Relaxed structures: HfNb2WC3

Hydrostatic pressure was applied to HfNb2WC3. The atoms and the lattice relaxed at each pressure.

HfNb2WC3 (R3m), relaxed in PBEsol (VASP):
{"group": "R3m", "cell": {"a": 3.126, "c": 30.318}, "sites": [["C", "3a", 0, 0, 0.0027], ["C", "3a", 0, 0, 0.2446], ["C", "3a", 0, 0, 0.7553], ["Hf", "3a", 0, 0, 0.6233], ["Nb", "3a", 0, 0, 0.3784], ["Nb", "3a", 0, 0, 0.8718], ["W", "3a", 0, 0, 0.1239]]}

HfNb2WC3 (R3m), relaxed in SOGGA11 (VASP):
{"group": "R3m", "cell": {"a": 3.165, "c": 30.543}, "sites": [["C", "3a", 0, 0, 0.003], ["C", "3a", 0, 0, 0.2442], ["C", "3a", 0, 0, 0.7553], ["Hf", "3a", 0, 0, 0.6235], ["Nb", "3a", 0, 0, 0.3784], ["Nb", "3a", 0, 0, 0.8723], ["W", "3a", 0, 0, 0.1234]]}

HfNb2WC3 (R3m), relaxed in vdW-DF (SIESTA):
{"group": "R3m", "cell": {"a": 3.187, "c": 30.82}, "sites": [["C", "3a", 0, 0, 0.0025], ["C", "3a", 0, 0, 0.2447], ["C", "3a", 0, 0, 0.7557], ["Hf", "3a", 0, 0, 0.6232], ["Nb", "3a", 0, 0, 0.3783], ["Nb", "3a", 0, 0, 0.8716], ["W", "3a", 0, 0, 0.1239]]}

HfNb2WC3 (R3m), at 1.5 GPa, relaxed in r2SCAN (VASP):
{"group": "R3m", "cell": {"a": 3.142, "c": 30.45}, "sites": [["C", "3a", 0, 0, 0.2447], ["C", "3a", 0, 0, 0.7552], ["C", "3a", 0, 0, 0.9975], ["Hf", "3a", 0, 0, 0.3768], ["Nb", "3a", 0, 0, 0.1281], ["Nb", "3a", 0, 0, 0.6216], ["W", "3a", 0, 0, 0.8761]]}

HfNb2WC3 (R3m), at 1.5 GPa, relaxed in PBEsol (VASP):
{"group": "R3m", "cell": {"a": 3.121, "c": 30.262}, "sites": [["C", "3a", 0, 0, 0.2446], ["C", "3a", 0, 0, 0.7555], ["C", "3a", 0, 0, 0.9973], ["Hf", "3a", 0, 0, 0.3768], ["Nb", "3a", 0, 0, 0.1282], ["Nb", "3a", 0, 0, 0.6216], ["W", "3a", 0, 0, 0.876]]}

HfNb2WC3 (R3m), at 1.5 GPa, relaxed in SOGGA11 (VASP):
{"group": "R3m", "cell": {"a": 3.158, "c": 30.484}, "sites": [["C", "3a", 0, 0, 0.003], ["C", "3a", 0, 0, 0.2442], ["C", "3a", 0, 0, 0.7553], ["Hf", "3a", 0, 0, 0.6234], ["Nb", "3a", 0, 0, 0.3784], ["Nb", "3a", 0, 0, 0.8722], ["W", "3a", 0, 0, 0.1235]]}

HfNb2WC3 (R3m), at 1.5 GPa, relaxed in vdW-DF (SIESTA):
{"group": "R3m", "cell": {"a": 3.181, "c": 30.762}, "sites": [["C", "3a", 0, 0, 0.2443], ["C", "3a", 0, 0, 0.7553], ["C", "3a", 0, 0, 0.9975], ["Hf", "3a", 0, 0, 0.3768], ["Nb", "3a", 0, 0, 0.1285], ["Nb", "3a", 0, 0, 0.6216], ["W", "3a", 0, 0, 0.876]]}

HfNb2WC3 (R3m), at 3 GPa, relaxed in r2SCAN (VASP):
{"group": "R3m", "cell": {"a": 3.136, "c": 30.398}, "sites": [["C", "3a", 0, 0, 0.0025], ["C", "3a", 0, 0, 0.2448], ["C", "3a", 0, 0, 0.7553], ["Hf", "3a", 0, 0, 0.6231], ["Nb", "3a", 0, 0, 0.3784], ["Nb", "3a", 0, 0, 0.8718], ["W", "3a", 0, 0, 0.124]]}

HfNb2WC3 (R3m), at 3 GPa, relaxed in PBEsol (VASP):
{"group": "R3m", "cell": {"a": 3.115, "c": 30.213}, "sites": [["C", "3a", 0, 0, 0.0027], ["C", "3a", 0, 0, 0.2445], ["C", "3a", 0, 0, 0.7554], ["Hf", "3a", 0, 0, 0.6232], ["Nb", "3a", 0, 0, 0.3784], ["Nb", "3a", 0, 0, 0.8717], ["W", "3a", 0, 0, 0.1241]]}

HfNb2WC3 (R3m), at 3 GPa, relaxed in SOGGA11 (VASP):
{"group": "R3m", "cell": {"a": 3.152, "c": 30.426}, "sites": [["C", "3a", 0, 0, 0.003], ["C", "3a", 0, 0, 0.2442], ["C", "3a", 0, 0, 0.7553], ["Hf", "3a", 0, 0, 0.6234], ["Nb", "3a", 0, 0, 0.3784], ["Nb", "3a", 0, 0, 0.8721], ["W", "3a", 0, 0, 0.1236]]}

HfNb2WC3 (R3m), at 3 GPa, relaxed in vdW-DF (SIESTA):
{"group": "R3m", "cell": {"a": 3.174, "c": 30.707}, "sites": [["C", "3a", 0, 0, 0.0025], ["C", "3a", 0, 0, 0.2447], ["C", "3a", 0, 0, 0.7557], ["Hf", "3a", 0, 0, 0.6232], ["Nb", "3a", 0, 0, 0.3784], ["Nb", "3a", 0, 0, 0.8714], ["W", "3a", 0, 0, 0.1241]]}

HfNb2WC3 (R3m), at 6 GPa, relaxed in r2SCAN (VASP):
{"group": "R3m", "cell": {"a": 3.125, "c": 30.299}, "sites": [["C", "3a", 0, 0, 0.0025], ["C", "3a", 0, 0, 0.2448], ["C", "3a", 0, 0, 0.7553], ["Hf", "3a", 0, 0, 0.6231], ["Nb", "3a", 0, 0, 0.3785], ["Nb", "3a", 0, 0, 0.8717], ["W", "3a", 0, 0, 0.1241]]}

HfNb2WC3 (R3m), at 6 GPa, relaxed in PBEsol (VASP):
{"group": "R3m", "cell": {"a": 3.104, "c": 30.119}, "sites": [["C", "3a", 0, 0, 0.0026], ["C", "3a", 0, 0, 0.2445], ["C", "3a", 0, 0, 0.7554], ["Hf", "3a", 0, 0, 0.6232], ["Nb", "3a", 0, 0, 0.3784], ["Nb", "3a", 0, 0, 0.8716], ["W", "3a", 0, 0, 0.1243]]}

HfNb2WC3 (R3m), at 6 GPa, relaxed in SOGGA11 (VASP):
{"group": "R3m", "cell": {"a": 3.14, "c": 30.314}, "sites": [["C", "3a", 0, 0, 0.2446], ["C", "3a", 0, 0, 0.7559], ["C", "3a", 0, 0, 0.997], ["Hf", "3a", 0, 0, 0.3767], ["Nb", "3a", 0, 0, 0.1281], ["Nb", "3a", 0, 0, 0.6216], ["W", "3a", 0, 0, 0.8762]]}

HfNb2WC3 (R3m), at 6 GPa, relaxed in vdW-DF (SIESTA):
{"group": "R3m", "cell": {"a": 3.162, "c": 30.601}, "sites": [["C", "3a", 0, 0, 0.2443], ["C", "3a", 0, 0, 0.7553], ["C", "3a", 0, 0, 0.9975], ["Hf", "3a", 0, 0, 0.3768], ["Nb", "3a", 0, 0, 0.1287], ["Nb", "3a", 0, 0, 0.6216], ["W", "3a", 0, 0, 0.8757]]}
